Relaxed structures: Ti4CN3

A uniaxial stress strained Ti4CN3 along [001]. Positive strain is tensile. The atoms and the rest of the lattice relaxed, so that the only stress is the imposed one.

Ti4CN3 (P4/mmm), -2% uniaxial strain along [001], relaxed in PBE (ABINIT):
{"group": "P4/mmm", "cell": {"a": 3.03, "c": 8.375}, "sites": [["C", "1b", 0, 0, 0.5], ["N", "1a", 0, 0, 0], ["N", "2h", 0.5, 0.5, 0.2479], ["Ti", "1c", 0.5, 0.5, 0], ["Ti", "1d", 0.5, 0.5, 0.5], ["Ti", "2g", 0, 0, 0.2523]]}

Ti4CN3 (P4/mmm), -1% uniaxial strain along [001], relaxed in PBE (ABINIT):
{"group": "P4/mmm", "cell": {"a": 3.024, "c": 8.46}, "sites": [["C", "1b", 0, 0, 0.5], ["N", "1a", 0, 0, 0], ["N", "2h", 0.5, 0.5, 0.248], ["Ti", "1c", 0.5, 0.5, 0], ["Ti", "1d", 0.5, 0.5, 0.5], ["Ti", "2g", 0, 0, 0.2524]]}

Ti4CN3 (P4/mmm), +1% uniaxial strain along [001], relaxed in PBE (ABINIT):
{"group": "P4/mmm", "cell": {"a": 3.012, "c": 8.631}, "sites": [["C", "1b", 0, 0, 0.5], ["N", "1a", 0, 0, 0], ["N", "2h", 0.5, 0.5, 0.248], ["Ti", "1c", 0.5, 0.5, 0], ["Ti", "1d", 0.5, 0.5, 0.5], ["Ti", "2g", 0, 0, 0.2528]]}

Ti4CN3 (P4/mmm), +2% uniaxial strain along [001], relaxed in PBE (ABINIT):
{"group": "P4/mmm", "cell": {"a": 3.007, "c": 8.717}, "sites": [["C", "1b", 0, 0, 0.5], ["N", "1a", 0, 0, 0], ["N", "2h", 0.5, 0.5, 0.248], ["Ti", "1c", 0.5, 0.5, 0], ["Ti", "1d", 0.5, 0.5, 0.5], ["Ti", "2g", 0, 0, 0.2531]]}

Ti4CN3 (P4/mmm), +2% uniaxial strain along [001], other dimensions held, relaxed in PBE (ABINIT):
{"group": "P4/mmm", "cell": {"a": 3.018, "c": 8.717}, "sites": [["C", "1b", 0, 0, 0.5], ["N", "1a", 0, 0, 0], ["N", "2h", 0.5, 0.5, 0.248], ["Ti", "1c", 0.5, 0.5, 0], ["Ti", "1d", 0.5, 0.5, 0.5], ["Ti", "2g", 0, 0, 0.2532]]}
